Relaxed structures: Hf3ZrCo2

Films of Hf3ZrCo2 with (110) faces were cut to different thicknesses. Each has the bulk's composition, and bare surfaces. Indices refer to the conventional cell of the ordered crystal (Pmc21). The in-plane lattice was held at the bulk's, and all atoms relaxed.

The (110) surface of Hf3ZrCo2 (Pmc21), 3.8 Å film, relaxed in PBEsol:
12
Lattice="6.2989 0 0 0 8.8834 0 0 0 16.2039" pbc="T T F"
Zr 3.907 4.066 6.934
Hf 0.752 2.442 6.988
Hf 2.573 6.966 7.021
Hf 5.725 8.457 6.984
Co 1.627 0.121 8.129
Co 4.777 1.993 8.075
Co 1.667 4.521 8.058
Co 4.817 6.477 8.146
Hf 2.575 2.54 9.22
Hf 5.722 4.032 9.183
Hf 3.902 8.556 9.216
Zr 0.758 6.932 9.27

The (110) surface of Hf3ZrCo2 (Pmc21), 7.6 Å film, relaxed in PBEsol:
24
Lattice="6.2989 0 0 0 8.8834 0 0 0 19.9878" pbc="T T F"
Zr 3.621 4.064 6.822
Hf 6.021 8.528 6.856
Hf 1.385 2.143 7.438
Hf 1.917 6.569 7.437
Co 4.95 2.109 7.736
Co 4.686 6.572 7.732
Co 1.805 4.316 8.729
Hf 5.704 4.379 8.661
Co 1.503 8.778 8.725
Hf 3.902 8.83 8.652
Hf 3.22 2.65 9.91
Zr 0.088 7.112 9.913
Hf 0.071 1.578 10.078
Zr 3.238 5.999 10.075
Hf 0.752 4.282 11.336
Co 4.653 4.333 11.262
Hf 2.554 8.732 11.327
Co 4.955 8.796 11.259
Co 1.8 2.119 12.252
Co 1.537 6.54 12.256
Hf 4.534 2.085 12.55
Hf 5.067 6.543 12.55
Hf 2.871 4.584 13.131
Zr 0.472 0.164 13.166

The (110) surface of Hf3ZrCo2 (Pmc21), 7.6 Å film, relaxed in r2SCAN:
24
Lattice="6.3447 0 0 0 8.9437 0 0 0 19.9878" pbc="T T F"
Zr 3.666 4.034 6.776
Hf 6.055 8.548 6.822
Hf 1.365 2.157 7.416
Hf 1.955 6.605 7.415
Co 5.007 2.113 7.717
Co 4.707 6.616 7.711
Hf 5.75 4.405 8.646
Hf 3.919 8.885 8.629
Co 1.824 4.348 8.704
Co 1.51 8.843 8.701
Hf 3.232 2.67 9.9
Zr 0.095 7.165 9.898
Hf 0.06 1.587 10.088
Zr 3.267 6.035 10.09
Co 4.682 4.357 11.287
Hf 2.577 8.796 11.342
Co 4.996 8.853 11.284
Hf 0.747 4.316 11.359
Co 1.835 2.144 12.271
Co 1.535 6.585 12.277
Hf 4.537 2.1 12.571
Hf 5.127 6.595 12.573
Zr 0.494 0.223 13.212
Hf 2.883 4.653 13.166

The (110) surface of Hf3ZrCo2 (Pmc21), 11.4 Å film, relaxed in PBEsol:
36
Lattice="6.2989 0 0 0 8.8834 0 0 0 23.7716" pbc="T T F"
Zr 3.655 4.041 6.79
Hf 5.985 8.506 6.819
Hf 1.337 2.164 7.436
Hf 1.975 6.59 7.445
Co 4.968 2.11 7.748
Co 4.67 6.579 7.749
Co 1.888 4.36 8.689
Hf 5.762 4.389 8.671
Co 1.424 8.829 8.691
Hf 3.847 8.831 8.664
Hf 3.286 2.656 9.765
Zr 0.026 7.122 9.777
Hf 6.246 1.592 10.116
Zr 3.362 6.001 10.134
Co 4.877 4.265 11.195
Co 4.727 8.739 11.177
Hf 1.096 4.274 11.282
Hf 2.223 8.734 11.273
Hf 4.245 2.068 12.49
Hf 5.372 6.492 12.498
Co 1.727 2.077 12.576
Co 1.577 6.487 12.595
Zr 0.212 0.342 13.637
Hf 3.097 4.751 13.655
Hf 0.137 3.686 14.007
Zr 3.176 8.104 13.995
Hf 2.612 1.953 15.101
Co 5.038 1.982 15.082
Hf 0.697 6.395 15.108
Co 4.574 6.397 15.081
Co 1.818 4.232 16.024
Co 1.521 8.647 16.023
Hf 4.487 4.179 16.336
Hf 5.124 8.636 16.326
Zr 0.506 2.302 16.982
Hf 2.835 6.72 16.953

The (110) surface of Hf3ZrCo2 (Pmc21), 11.4 Å film, relaxed in r2SCAN:
36
Lattice="6.3447 0 0 0 8.9437 0 0 0 23.7716" pbc="T T F"
Zr 3.707 4.01 6.722
Hf 6.006 8.523 6.764
Hf 1.342 2.159 7.386
Hf 1.994 6.614 7.389
Co 5.024 2.092 7.709
Co 4.687 6.602 7.708
Co 1.92 4.378 8.635
Hf 5.821 4.398 8.638
Co 1.42 8.877 8.639
Hf 3.856 8.867 8.633
Hf 3.308 2.664 9.732
Zr 0.03 7.16 9.743
Hf 6.277 1.585 10.084
Zr 3.393 6.024 10.105
Co 4.92 4.288 11.167
Co 4.751 8.794 11.156
Hf 1.104 4.293 11.283
Hf 2.239 8.794 11.274
Hf 4.276 2.092 12.489
Hf 5.412 6.535 12.498
Co 1.747 2.097 12.605
Co 1.579 6.535 12.615
Zr 0.221 0.361 13.666
Hf 3.105 4.8 13.688
Hf 0.136 3.722 14.039
Zr 3.203 8.169 14.029
Hf 2.648 1.987 15.134
Co 5.092 2.008 15.137
Hf 0.684 6.462 15.139
Co 4.592 6.452 15.133
Co 1.852 4.294 16.062
Co 1.515 8.728 16.063
Hf 4.514 4.226 16.386
Hf 5.166 8.715 16.382
Zr 0.535 2.375 17.05
Hf 2.834 6.806 17.007
